Tetragonal LiCuMnF6 from first principles

The starting structure is that of LiCuCoF6 (P42nm), with Co replaced by Mn.

Method
VASP relaxed the atoms and the lattice in PBE+U, with PBE PAW potentials (Li_sv, F, Mn_pv, Cu), a 520 eV cutoff, Gaussian smearing of 0.05 eV, U = 3.9 eV on Mn d and 5×5×3 k-points along the computed cell's own vectors. r2SCAN was run once at that geometry, with no U, from the same starting spins. The spins are collinear and spin–orbit coupling is left out, so no moment has an orbital part. An atom's moment is the part within a sphere round it, so the atoms' moments needn't add up to the cell's. In a test, such moments on V to Ni lay typically 0.2 to 0.4 μB from measured ordered moments. In a test, a search of spin orders like the one below ended with antiparallel spins for three in four known antiferromagnets, and with parallel ones for seven in eight ferromagnets.

Computing times, on virtual CPUs of a shared server
Method | k-points | Work | Runs | Total CPU time
PBE+U (VASP) | 5×5×3 | 1 cell of 18 atoms, relaxed | 9 | 2.1 h
r2SCAN (VASP) | 5×5×3 | 1 cell of 18 atoms, fixed geometry | 1 | 36 min
A total includes any relaxation, mostly from another method's geometry, and further runs for band edges, spin states, other properties or references, whose cells and meshes can differ.

A machine-learned potential finds that the relaxed structure, once disturbed, distorts and gains about 11 meV per atom or more. In a metal, r2SCAN tends to overstate moments. The PBE+U formation energy is against the pure elements, each relaxed by the same method but with no U on Mn. It includes the fitted corrections of Wang et al. (2021) that the Materials Project uses: −0.462 eV for each F and −1.668 eV for each Mn. In a test on known compounds, such values lay typically 0.05 eV per atom from measured enthalpies, and over 0.18 in one case of ten. It doesn't show whether the crystal is stable against other compounds.

Structure
The crystal is tetragonal (P42nm). Its 18-atom cell in JSON:
{"lattice_angstrom": [[4.6296, 0.0, 0.0], [0.0, 4.6296, 0.0], [0.0, 0.0, 9.5558]], "species": ["Li", "Li", "F", "F", "F", "F", "F", "F", "F", "F", "F", "F", "F", "F", "Mn", "Mn", "Cu", "Cu"], "fractional": [[0.5, 0.5, 0.1639], [0.0, 0.0, 0.6639], [0.1996, 0.8004, 0.1719], [0.2045, 0.7955, 0.4936], [0.2123, 0.7877, 0.8357], [0.8004, 0.1996, 0.1719], [0.7955, 0.2045, 0.4936], [0.7877, 0.2123, 0.8357], [0.2955, 0.2955, 0.9936], [0.2877, 0.2877, 0.3357], [0.3004, 0.3004, 0.6719], [0.7123, 0.7123, 0.3357], [0.6996, 0.6996, 0.6719], [0.7045, 0.7045, 0.9936], [0.5, 0.5, 0.8323], [0.0, 0.0, 0.3323], [0.5, 0.5, 0.5014], [0.0, 0.0, 0.0014]]}

Spin moments in μB, in the same order of atoms:
PBE+U: 0.00 0.00 −0.02 −0.05 −0.05 −0.02 −0.05 −0.05 −0.05 −0.05 −0.02 −0.05 −0.02 −0.05 3.92 3.92 −0.76 −0.76
r2SCAN: 0.00 0.00 0.01 −0.03 −0.03 0.01 −0.03 −0.03 −0.03 −0.03 0.01 −0.03 0.01 −0.03 3.77 3.77 −0.79 −0.79

Results
Property | Method and value
Net spin moment of the 18-atom cell | PBE+U gives 6.00 μB, r2SCAN gives 6.01 μB
Formation energy | PBE+U gives −2.546 eV/atom
Volume | PBE+U gives 11.38 Å³ per atom

In PBE+U the state given has antiparallel spins that don't cancel, and no gap or one of under 0.1 eV. Its spins started with sizes of 5 μB on Mn and 1 μB on Cu. The crystal was first relaxed from a start with parallel spins, and two other patterns of signs were then tried at that geometry. The lower lay 46 meV per atom of Cu or Mn below the first state, so it was relaxed in its turn and is the one given. The first had parallel spins, with a net moment of 10.00 μB for this cell. An order that wasn't tried may lie lower. The relaxation kept the symmetry of the atoms and their starting spins. Any distortions of under 0.02 Å were then averaged out.